Relaxed structures: Ru2B3

In Ru2B3, one B atom in 24 (6-fold site) was replaced by N, O or P. All runs used one cell of 40 atoms, in which the atoms and the lattice relaxed.

N substituting for B (6-fold site) in Ru2B3 (P63/mmc), 1 in 24, relaxed in r2SCAN:
{"group": "P-6m2", "cell": {"a": 5.84, "c": 12.681}, "sites": [["B", "1f", "2/3", "1/3", 0.5], ["B", "2g", 0, 0, 0.2201], ["B", "2i", "2/3", "1/3", 0.2816], ["B", "3j", 0.5014, 0.0029, 0], ["B", "3k", 0.1665, 0.3329, 0.5], ["B", "6n", 0.002, 0.501, 0.218], ["B", "6n", 0.1666, 0.3333, 0.2808], ["N", "1a", 0, 0, 0], ["Ru", "2g", 0, 0, 0.3899], ["Ru", "2i", "2/3", "1/3", 0.1099], ["Ru", "6n", 0.0002, 0.5001, 0.3893], ["Ru", "6n", 0.1647, 0.3295, 0.1087]]}

N substituting for B (6-fold site) in Ru2B3 (P63/mmc), 1 in 24, relaxed in PBEsol:
{"group": "P-6m2", "cell": {"a": 5.807, "c": 12.655}, "sites": [["B", "1f", "2/3", "1/3", 0.5], ["B", "2g", 0, 0, 0.2199], ["B", "2i", "2/3", "1/3", 0.2815], ["B", "3j", 0.5014, 0.0027, 0], ["B", "3k", 0.1665, 0.333, 0.5], ["B", "6n", 0.0018, 0.5009, 0.2178], ["B", "6n", 0.1666, 0.3333, 0.2807], ["N", "1a", 0, 0, 0], ["Ru", "2g", 0, 0, 0.39], ["Ru", "2i", "2/3", "1/3", 0.1097], ["Ru", "6n", 0.0003, 0.5001, 0.3894], ["Ru", "6n", 0.1647, 0.3294, 0.1083]]}

N substituting for B (6-fold site) in Ru2B3 (P63/mmc), 1 in 24, relaxed in HSE06:
{"group": "P-6m2", "cell": {"a": 5.801, "c": 12.619}, "sites": [["B", "1f", "2/3", "1/3", 0.5], ["B", "2g", 0, 0, 0.2196], ["B", "2i", "2/3", "1/3", 0.2828], ["B", "3j", 0.5016, 0.0033, 0], ["B", "3k", 0.1665, 0.333, 0.5], ["B", "6n", 0.0022, 0.5011, 0.2173], ["B", "6n", 0.1667, 0.3333, 0.2821], ["N", "1a", 0, 0, 0], ["Ru", "2g", 0, 0, 0.3898], ["Ru", "2i", "2/3", "1/3", 0.1102], ["Ru", "6n", 0.0002, 0.5001, 0.3891], ["Ru", "6n", 0.1641, 0.3283, 0.1087]]}

O substituting for B (6-fold site) in Ru2B3 (P63/mmc), 1 in 24, relaxed in r2SCAN:
{"group": "P-6m2", "cell": {"a": 5.825, "c": 12.792}, "sites": [["B", "1f", "2/3", "1/3", 0.5], ["B", "2g", 0, 0, 0.2212], ["B", "2i", "2/3", "1/3", 0.2812], ["B", "3j", 0.5, 0.0001, 0], ["B", "3k", 0.1662, 0.3324, 0.5], ["B", "6n", 0.0039, 0.5019, 0.2197], ["B", "6n", 0.1664, 0.3329, 0.2816], ["O", "1a", 0, 0, 0], ["Ru", "2g", 0, 0, 0.3907], ["Ru", "2i", "2/3", "1/3", 0.1105], ["Ru", "6n", 0.0001, 0.5001, 0.3899], ["Ru", "6n", 0.1657, 0.3315, 0.113]]}

O substituting for B (6-fold site) in Ru2B3 (P63/mmc), 1 in 24, relaxed in PBEsol:
{"group": "P-6m2", "cell": {"a": 5.789, "c": 12.779}, "sites": [["B", "1f", "2/3", "1/3", 0.5], ["B", "2g", 0, 0, 0.221], ["B", "2i", "2/3", "1/3", 0.2811], ["B", "3j", 0.0003, 0.5002, 0], ["B", "3k", 0.1663, 0.3326, 0.5], ["B", "6n", 0.0032, 0.5016, 0.2197], ["B", "6n", 0.1664, 0.3327, 0.2816], ["O", "1a", 0, 0, 0], ["Ru", "2g", 0, 0, 0.3908], ["Ru", "2i", "2/3", "1/3", 0.1104], ["Ru", "6n", 0.0001, 0.5001, 0.39], ["Ru", "6n", 0.1661, 0.3323, 0.1128]]}

O substituting for B (6-fold site) in Ru2B3 (P63/mmc), 1 in 24, relaxed in HSE06:
{"group": "P-6m2", "cell": {"a": 5.789, "c": 12.724}, "sites": [["B", "1f", "2/3", "1/3", 0.5], ["B", "2g", 0, 0, 0.2214], ["B", "2i", "2/3", "1/3", 0.2826], ["B", "3j", 0.5001, 0.0002, 0], ["B", "3k", 0.1663, 0.3326, 0.5], ["B", "6n", 0.0051, 0.5025, 0.2189], ["B", "6n", 0.1667, 0.3333, 0.283], ["O", "1a", 0, 0, 0], ["Ru", "2g", 0, 0, 0.3906], ["Ru", "2i", "2/3", "1/3", 0.111], ["Ru", "6n", 0.0001, 0.5, 0.3898], ["Ru", "6n", 0.1637, 0.3275, 0.1132]]}

P substituting for B (6-fold site) in Ru2B3 (P63/mmc), 1 in 24, relaxed in r2SCAN:
{"group": "P-6m2", "cell": {"a": 5.877, "c": 12.784}, "sites": [["B", "1f", "2/3", "1/3", 0.5], ["B", "2g", 0, 0, 0.2209], ["B", "2i", "2/3", "1/3", 0.2833], ["B", "3j", 0.5015, 0.003, 0], ["B", "3k", 0.1665, 0.333, 0.5], ["B", "6n", 0.1667, 0.3334, 0.2836], ["B", "6n", 0.5008, 0.0015, 0.222], ["P", "1a", 0, 0, 0], ["Ru", "2g", 0, 0, 0.3905], ["Ru", "2i", "2/3", "1/3", 0.1113], ["Ru", "6n", 0.171, 0.3419, 0.1129], ["Ru", "6n", 0.5, 0, 0.3907]]}

P substituting for B (6-fold site) in Ru2B3 (P63/mmc), 1 in 24, relaxed in PBEsol:
{"group": "P-6m2", "cell": {"a": 5.843, "c": 12.765}, "sites": [["B", "1f", "2/3", "1/3", 0.5], ["B", "2g", 0, 0, 0.2206], ["B", "2i", "2/3", "1/3", 0.2834], ["B", "3j", 0.5015, 0.003, 0], ["B", "3k", 0.1665, 0.3329, 0.5], ["B", "6n", 0.1667, 0.3334, 0.2837], ["B", "6n", 0.5009, 0.0017, 0.2219], ["P", "1a", 0, 0, 0], ["Ru", "2g", 0, 0, 0.3906], ["Ru", "2i", "2/3", "1/3", 0.1112], ["Ru", "6n", 0.1711, 0.3423, 0.113], ["Ru", "6n", 0.5, 0, 0.3908]]}

P substituting for B (6-fold site) in Ru2B3 (P63/mmc), 1 in 24, relaxed in HSE06:
{"group": "P-6m2", "cell": {"a": 5.838, "c": 12.722}, "sites": [["B", "1f", "2/3", "1/3", 0.5], ["B", "2g", 0, 0, 0.22], ["B", "2i", "2/3", "1/3", 0.2844], ["B", "3j", 0.5015, 0.0031, 0], ["B", "3k", 0.1665, 0.333, 0.5], ["B", "6n", 0.1668, 0.3335, 0.2846], ["B", "6n", 0.5009, 0.0018, 0.2212], ["P", "1a", 0, 0, 0], ["Ru", "2g", 0, 0, 0.3903], ["Ru", "2i", "2/3", "1/3", 0.1114], ["Ru", "6n", 0.1707, 0.3415, 0.1129], ["Ru", "6n", 0.5, 0, 0.3905]]}
